Relaxed structures: HfTi3O8

Biaxial strain was applied to HfTi3O8 in the (010) plane. Positive strain is tensile. Indices refer to the conventional cell of the ordered crystal (Cm). The atoms and the rest of the lattice relaxed, so that the only stress is the imposed one.

HfTi3O8 (Cm), -1.2% biaxial strain in the (010) plane, relaxed in PBEsol (VASP):
{"group": "Cm", "cell": {"a": 12.279, "b": 3.834, "c": 6.554, "beta": 107.07}, "sites": [["Hf", "2a", 0.1023, 0, 0.7092], ["O", "2a", 0.0553, 0, 0.367], ["O", "2a", 0.1297, 0, 0.0214], ["O", "2a", 0.146, 0.5, 0.7122], ["O", "2a", 0.2356, 0.5, 0.3466], ["O", "2a", 0.2679, 0, 0.6509], ["O", "2a", 0.361, 0, 0.2891], ["O", "2a", 0.3674, 0.5, 0.9934], ["O", "2a", 0.4341, 0.5, 0.618], ["Ti", "2a", 0.1988, 0, 0.2935], ["Ti", "2a", 0.3064, 0.5, 0.7127], ["Ti", "2a", 0.3956, 0.5, 0.2861]]}

HfTi3O8 (Cm), +1.2% biaxial strain in the (010) plane, relaxed in PBEsol (VASP):
{"group": "Cm", "cell": {"a": 12.577, "b": 3.762, "c": 6.713, "beta": 107.07}, "sites": [["Hf", "2a", 0.1007, 0, 0.7076], ["O", "2a", 0.0542, 0, 0.3686], ["O", "2a", 0.1306, 0, 0.0192], ["O", "2a", 0.1506, 0.5, 0.7162], ["O", "2a", 0.2363, 0.5, 0.3459], ["O", "2a", 0.2664, 0, 0.6497], ["O", "2a", 0.3577, 0, 0.2878], ["O", "2a", 0.3683, 0.5, 0.9949], ["O", "2a", 0.4348, 0.5, 0.6199], ["Ti", "2a", 0.1942, 0, 0.2878], ["Ti", "2a", 0.3101, 0.5, 0.7179], ["Ti", "2a", 0.3961, 0.5, 0.2846]]}

HfTi3O8 (Cm), +2.4% biaxial strain in the (010) plane, relaxed in PBEsol (VASP):
{"group": "Cm", "cell": {"a": 12.726, "b": 3.727, "c": 6.792, "beta": 107.07}, "sites": [["Hf", "2a", 0.0999, 0, 0.7069], ["O", "2a", 0.0537, 0, 0.3695], ["O", "2a", 0.1304, 0, 0.0182], ["O", "2a", 0.1525, 0.5, 0.7184], ["O", "2a", 0.2362, 0.5, 0.3444], ["O", "2a", 0.2662, 0, 0.6502], ["O", "2a", 0.3564, 0, 0.2869], ["O", "2a", 0.369, 0.5, 0.9957], ["O", "2a", 0.4352, 0.5, 0.6216], ["Ti", "2a", 0.1922, 0, 0.2845], ["Ti", "2a", 0.3118, 0.5, 0.7206], ["Ti", "2a", 0.3967, 0.5, 0.2832]]}

HfTi3O8 (Cm), +2.4% biaxial strain in the (010) plane, other dimensions held, relaxed in PBEsol (VASP):
{"group": "Cm", "cell": {"a": 12.726, "b": 3.798, "c": 6.792, "beta": 107.07}, "sites": [["Hf", "2a", 0.1008, 0, 0.7055], ["O", "2a", 0.0533, 0, 0.3687], ["O", "2a", 0.1337, 0, 0.0187], ["O", "2a", 0.15, 0.5, 0.7134], ["O", "2a", 0.2369, 0.5, 0.3441], ["O", "2a", 0.2658, 0, 0.6517], ["O", "2a", 0.3573, 0, 0.2892], ["O", "2a", 0.366, 0.5, 0.9956], ["O", "2a", 0.4351, 0.5, 0.6238], ["Ti", "2a", 0.1949, 0, 0.2852], ["Ti", "2a", 0.3101, 0.5, 0.7195], ["Ti", "2a", 0.3961, 0.5, 0.2844]]}
